Relaxed structures: Ti2Ta

In Ti2Ta, every Ti atom was replaced by Zr or Hf. Each began in the structure of Ti2Ta, and the atoms and the lattice relaxed within its symmetry.

Hf2Ta (P3m1), relaxed in PBEsol (GPAW):
{"group": "P3m1", "cell": {"a": 4.822, "c": 12.011}, "sites": [["Hf", "1a", 0, 0, 0.3881], ["Hf", "1a", 0, 0, 0.6575], ["Hf", "1a", 0, 0, 0.9003], ["Hf", "1b", "1/3", "2/3", 0.0015], ["Hf", "1b", "1/3", "2/3", 0.25], ["Hf", "1b", "1/3", "2/3", 0.5004], ["Hf", "1c", "2/3", "1/3", 0.1014], ["Hf", "1c", "2/3", "1/3", 0.6072], ["Ta", "1a", 0, 0, 0.1425], ["Ta", "1b", "1/3", "2/3", 0.7532], ["Ta", "1c", "2/3", "1/3", 0.3594], ["Ta", "1c", "2/3", "1/3", 0.8386]]}

Hf2Ta (P3m1), held on the lattice of Ti2Ta, relaxed in PBEsol (GPAW):
{"group": "P3m1", "cell": {"a": 4.556, "c": 11.267}, "sites": [["Hf", "1a", 0, 0, 0.4052], ["Hf", "1a", 0, 0, 0.6643], ["Hf", "1a", 0, 0, 0.9098], ["Hf", "1b", "1/3", "2/3", 0.0011], ["Hf", "1b", "1/3", "2/3", 0.2508], ["Hf", "1b", "1/3", "2/3", 0.5011], ["Hf", "1c", "2/3", "1/3", 0.0897], ["Hf", "1c", "2/3", "1/3", 0.5908], ["Ta", "1a", 0, 0, 0.1578], ["Ta", "1b", "1/3", "2/3", 0.7536], ["Ta", "1c", "2/3", "1/3", 0.3414], ["Ta", "1c", "2/3", "1/3", 0.8343]]}
